Relaxed structures: NbVN2

The V and Nb atoms of NbVN2 were arranged in different patterns on the sites that they share. All patterns used one cell of 16 atoms with 8 of these sites, and the atoms and the lattice relaxed.

NbVN2 (Pmma), relaxed in PBEsol (GPAW):
{"group": "Pmma", "cell": {"a": 5.321, "b": 2.873, "c": 4.959}, "sites": [["N", "2a", 0, 0, 0], ["N", "2d", 0, 0.5, 0.5], ["Nb", "2e", 0.25, 0, 0.6699], ["V", "2f", 0.25, 0.5, 0.1633]]}

NbVN2 (Pmmn), relaxed in PBEsol (GPAW):
{"group": "Pmmn", "origin": 2, "cell": {"a": 2.871, "b": 5.321, "c": 4.926}, "sites": [["N", "4e", 0.25, 0.0034, 0.2382], ["Nb", "2a", 0.25, 0.25, 0.585], ["V", "2b", 0.25, 0.75, 0.9154]]}
